Computed properties of BaPd3O4 (Cmmm)

BaPd3O4 was derived from BaCu3O4 (Cmmm) by replacing Cu by Mn, then replacing Mn by Pd.

Structure relaxed by r2SCAN in the program VASP. Relaxed separately: PBEsol (VASP) and the machine-learned potential PET-OMat-S.

Computing times, on virtual CPUs of a shared Intel Xeon server
Method | k-points | One run
r2SCAN (VASP) | 8×8×11 | not given
PBEsol (VASP) | 8×8×11 | not given
HSE06 (VASP) | 5×5×6 | not given
PET-OMat-S | n/a | under 1 s on 1 CPU
PBEsol+DMFT (w2dynamics) | 10×6×6 | 15 min on 8 CPUs
One run is the wall time to compute the 8-atom cell from scratch, at fixed geometry with those k-points, plus any analysis of its bands, orbitals and charges, which differs between methods. DMFT's k-points and times are for primitive cells, which can have fewer atoms, and one run covers its bands and all the iterations of its loop.

A machine-learned potential finds that this structure, once disturbed, distorts and gains at least 91 meV per atom. The density of states is a broadened average over interpolated bands, and can be 20% or more from the value at the Fermi level itself.

The crystal is orthorhombic (Cmmm). Its primitive cell in POSCAR format:
BaPd3O4
1.0
2.9152 -5.773 0
2.9152 5.773 0
0 0 3.8407
O Pd Ba
4 3 1
Direct
0.8692 0.6151 0.5
0.1308 0.3849 0.5
0.6151 0.8692 0.5
0.3849 0.1308 0.5
0.5 0.5 0.5
0.7524 0.2476 0.5
0.2476 0.7524 0.5
0 0 0

Method | Formation energy (eV/atom) | Volume per atom (Å³) | Density of states at E_F (states/eV per atom)
r2SCAN | −1.050 | 16.16 | 0.53
PBEsol | −0.912 | 15.72 | 0.72
PET-OMat-S | n/a | 17.14 | n/a

It has no band gap in r2SCAN, and the states at the Fermi level are mainly Pd d and O p. Dynamical mean-field theory (PBEsol+DMFT in w2dynamics; U = 5.2 eV and J = 0.7 eV on Pd d; a static U of 8 eV on O p) describes the paramagnet at 600 K. Such results depend on U and J, and a gap is typically 0.6 eV off. The paramagnet is an insulator, whose states are 70% Pd d just below the gap and 74% just above. It has a gap of about 0.4 eV and no large unscreened d moment.

At 0 K, PET-OMat-S finds it unstable, with imaginary vibration at the zone centre (down to 139i cm⁻¹).